NaGd3GeS7 (P63)

The starting structure is Materials Project mp-1190797.

Method
VASP relaxed the atoms and the lattice in PBE+U, with PBE PAW potentials (Na_pv, S, Ge_d, Gd), a 520 eV cutoff, Gaussian smearing of 0.05 eV, U = 6 eV on Gd f and 3×3×4 k-points along the computed cell's own vectors. The spins are collinear and spin–orbit coupling is left out, so no moment has an orbital part. An atom's moment is the part within a sphere round it, so the atoms' moments needn't add up to the cell's. In a test, a search of spin orders like the one below ended with antiparallel spins for three in four known antiferromagnets, and with parallel ones for seven in eight ferromagnets.

Computing times, on virtual CPUs of a shared server
Method | k-points | Work | Runs | Total CPU time
PBE+U (VASP) | 3×3×4 | 1 cell of 24 atoms, relaxed | 4 | 16 h
A total includes any relaxation, mostly from another method's geometry, and further runs for band edges, spin states, other properties or references, whose cells and meshes can differ.

The PBE+U formation energy is against the pure elements, each relaxed by the same method. It includes the fitted corrections of Wang et al. (2021) that the Materials Project uses: −0.503 eV for each S. In a test on known compounds, such values lay typically 0.05 eV per atom from measured enthalpies, and over 0.18 in one case of ten. It doesn't show whether the crystal is stable against other compounds.

Results
Net spin moment of the 24-atom cell: PBE+U gives 42.00 μB
Formation energy: PBE+U gives −1.790 eV/atom
Volume: PBE+U gives 21.51 Å³ per atom

In PBE+U the state given has parallel spins, and a gap at the computed k-points. Its spins started with sizes of 7 μB on Gd. The crystal was first relaxed from a start with parallel spins, and two other patterns of signs were then tried at that geometry. The first state is the one given. The nearest other had antiparallel spins that cancel, and lay within 1 meV per atom of Gd of it, above or below. So small a difference leaves the true order open. The relaxation kept the symmetry of the atoms and their starting spins. Any distortions of under 0.02 Å were then averaged out.

Structure
The crystal is hexagonal, P63 (No. 173), with a = 10.069 Å, c = 5.878 Å. These and the sites are of the conventional cell, and the computed one has 24 atoms.

Element | Site | Position | Spin moment in PBE+U (μB)
Na | 2a | 0, 0, 0.4668 | 0.00
S | 2b | 1/3, 2/3, 0.4578 | −0.02
S | 6c | 0.2618, 0.1626, 0.2124 | −0.04
S | 6c | 0.5193, 0.1020, 0.4951 | −0.03
Ge | 2b | 2/3, 1/3, 0.3342 | 0.00
Gd | 6c | 0.1328, 0.3616, 0.2530 | 6.86